Computed properties of ScSbTe3 (C2)

This crystal was built from BiSbTe3 (C2; itself made from Sb2Te3 by substitution) by replacing Bi by Sc.

We optimised the atoms and lattice with plane-wave LDA in VASP, keeping the symmetry. We then ran r2SCAN (VASP) on the result.

Computing times, on virtual CPUs of a shared server
Method | k-points | One run
LDA (VASP) | 5×5×4 | 6 min on 1 CPU
r2SCAN (VASP) | 5×5×4 | 8.3 min on 2 CPUs
One run is the wall time to compute the 10-atom cell from scratch, at fixed geometry with those k-points, plus any analysis of its bands, orbitals and charges, which differs between methods.

Spin-orbit coupling is left out of the properties listed below, though the crystal holds Te.

Property | Method and value
Band gap (eV) | LDA gives 0.25, r2SCAN gives 0.45
Formation energy (eV/atom) | LDA gives −0.539
Volume per atom (Å³) | LDA gives 28.41

The LDA gap is so narrow that the bands may be crossed or inverted. Local-orbital PBE in the program CP2K has no result, as it relaxes the crystal to another structure. The machine-learned potential SevenNet-l3i5 has no result, as it relaxes the crystal to another structure.

The crystal is monoclinic (C2). Its primitive cell in fractional coordinates:
a, b, c = 6.519, 6.519, 7.397 Å; α, β, γ = 103.39°, 103.39°, 70.44°
Sb 0.5066 0.8197 0.9222
Sb 0.1803 0.4934 0.0778
Te 0.8697 0.8156 0.7653
Te 0.1844 0.1303 0.2347
Te 0.0993 0.222 0.7048
Te 0.778 0.9007 0.2952
Te 0.4066 0.5934 0.5
Te 0.6241 0.3759 0
Sc 0.5084 0.1575 0.5787
Sc 0.8425 0.4916 0.4213

Sc has 6 Te at 2.86 to 3.14 Å; Sb has 6 Te at 2.86 to 3.44 Å.